Relaxed structures: ScBi2FeO6

In ScBi2FeO6, every Fe atom was replaced by Al, Ti, Mn or Ru. Each began in the structure of ScBi2FeO6, and the atoms and the lattice relaxed within its symmetry.

ScBi2AlO6 (R3), held on the lattice of ScBi2FeO6, relaxed in PBE (VASP):
{"group": "R3", "cell": {"a": 5.713, "c": 14.413}, "sites": [["Al", "3a", 0, 0, 0.216], ["Bi", "3a", 0, 0, 0.0049], ["Bi", "3a", 0, 0, 0.5063], ["O", "9b", 0.1154, 0.3359, 0.2805], ["O", "9b", 0.1271, 0.7641, 0.7879], ["Sc", "3a", 0, 0, 0.7214]]}
